Crystal record: V2Ni2Au (P4/mbm)

V2Ni2Au was modelled from Ti2Ni2Au (P4/mbm) by replacing Ti by V.

How was it computed?
We optimised the atoms and lattice with plane-wave PBEsol in our DFT code, keeping the symmetry. We then ran the hybrid HSE06 (our DFT code) and the hybrid HISS (our DFT code) on the result. For comparison we relaxed it with the machine-learned potential SevenNet-l3i5.

Computing times, on virtual CPUs of a shared Intel Xeon server
Method | k-points | One run
PBEsol (our DFT code) | 5×5×11 | 43 s on 1 CPU
OFR2 (VASP) | 5×5×11 | not given
r2SCAN (VASP) | 5×5×11 | not given
HISS (our DFT code) | 5×5×10 | 96 s on 6 CPUs
HSE06 (our DFT code) | 5×5×10 | 82 s on 6 CPUs
SevenNet-l3i5 | n/a | under 1 s on 1 CPU
One run is the wall time to compute the 10-atom cell from scratch, at fixed geometry with those k-points, plus any analysis of its bands, orbitals and charges, which differs between methods.

The properties listed below are for a state with no moment on Ni. HSE06 tends to make a metal's bands too wide and its moments too large, so a GGA is often nearer to measurement. HISS tends to make a metal's bands too wide and its moments too large, so a GGA is often nearer to measurement. HISS is a doubly range-separated hybrid on PBE, with exact exchange only at middle range. The density of states is a broadened average over interpolated bands, and can be 20% or more from the value at the Fermi level itself.

Where are the atoms?
data_V2Ni2Au
_symmetry_space_group_name_H-M 'P4/mbm'
_symmetry_Int_Tables_number 127
_cell_length_a 6.947
_cell_length_b 6.947
_cell_length_c 2.626
_cell_angle_alpha 90
_cell_angle_beta 90
_cell_angle_gamma 90
loop_
_atom_site_label
_atom_site_fract_x
_atom_site_fract_y
_atom_site_fract_z
V1 0.33 0.17 0
Ni1 0.124 0.376 0.5
Au1 0 0 0.5

What does the calculation predict?
Property | Method and value
Formation energy (eV/atom) | PBEsol gives −0.122, SevenNet-l3i5 gives −0.081
Volume per atom (Å³) | PBEsol gives 12.67, SevenNet-l3i5 gives 13.45
Bulk modulus (GPa) | SevenNet-l3i5 gives 175
Density of states at E_F (states/eV per atom) | PBEsol gives 0.90, HSE06 gives 0.59, HISS gives 0.58

It has no band gap in PBEsol, and the states at the Fermi level are mainly V d and Ni d. It has none in HISS or HSE06 either.

What is known of its stability?
At 0 K, SevenNet-l3i5 finds it unstable, with imaginary vibration in a supercell of 20 atoms (down to 135i cm⁻¹).